Crystal record: Zr3Ti3CN2 (P-31m)

Zr3Ti3CN2 was derived from Zr6CN2 (P-31m) by making a 2 + 2 superlattice of Zr and Ti (0001) planes.

PBEsol: plane-wave DFT (our DFT code), gave the structure
MACE-MPA-0: machine-learned potential, relaxed for itself
r2SCAN: meta-GGA DFT (Quantum ESPRESSO), at the PBEsol geometry
HLE17: meta-GGA DFT (VASP), at the PBEsol geometry

Computing times, on virtual CPUs of a shared AMD EPYC server
Method | k-points | One run
PBEsol (our DFT code) | 7×7×3 | 1.7 min on 1 CPU
r2SCAN (Quantum ESPRESSO) | 7×7×3 | not given
HLE17 (VASP) | 7×7×3 | not given
HISS (our DFT code) | 7×7×3 | 4.1 min on 16 CPUs
HSE06 (VASP) | 4×4×2 | not given
MACE-MPA-0 | n/a | under 1 s on 1 CPU
One run is the wall time to compute the 18-atom cell from scratch, at fixed geometry with those k-points, plus any analysis of its bands, orbitals and charges, which differs between methods.

The formation energy's elemental references include diamond-cubic C. HLE17 is the meta-GGA TPSS with its exchange raised by a quarter and its correlation halved, for band gaps. The density of states is a broadened average over interpolated bands, and can be 20% or more from the value at the Fermi level itself. The spins were started parallel, and another order may lie lower. A review of the runs doubts the spin moment per atom from HSE06 (VASP), as a missing or small moment may come from starting with too little spin, or none. A review of the runs doubts the spin moment per atom from HSE06 (VASP), as the run may have ended in a false, metastable or unconverged electronic or spin state.

{"space_group": "P-31m (No. 162)", "abc_angstrom": [5.418, 5.418, 10.118], "angles": [90, 90, 120], "sites": [["C", "2e", 0, 0, 0.227], ["N", "4h", 0.3333, 0.6667, 0.229], ["Ti", "6k", 0, 0.6628, 0.123], ["Zr", "6k", 0, 0.3347, 0.3626]]}

At 0 K, PBEsol finds it unstable, with imaginary vibration at the zone centre (down to 43i cm⁻¹).

Property | Method and value
Formation energy (eV/atom) | PBEsol gives −1.083, MACE-MPA-0 gives −1.046
Spin moment per atom (μB) | PBEsol gives 0.05, r2SCAN gives 0.11, HLE17 gives 0.20
Volume per atom (Å³) | PBEsol gives 14.29, MACE-MPA-0 gives 14.65
Bulk modulus (GPa) | MACE-MPA-0 gives 146
Density of states within 0.4 eV of E_F (states/eV per atom) | PBEsol gives 0.84, r2SCAN gives 0.70, HLE17 gives 0.82

It has no band gap in PBEsol, and the states at the Fermi level are mainly Ti d and Zr d. It has none in HISS either. The hybrid HSE06 in our DFT code has no result, as its electronic state failed the program's own checks.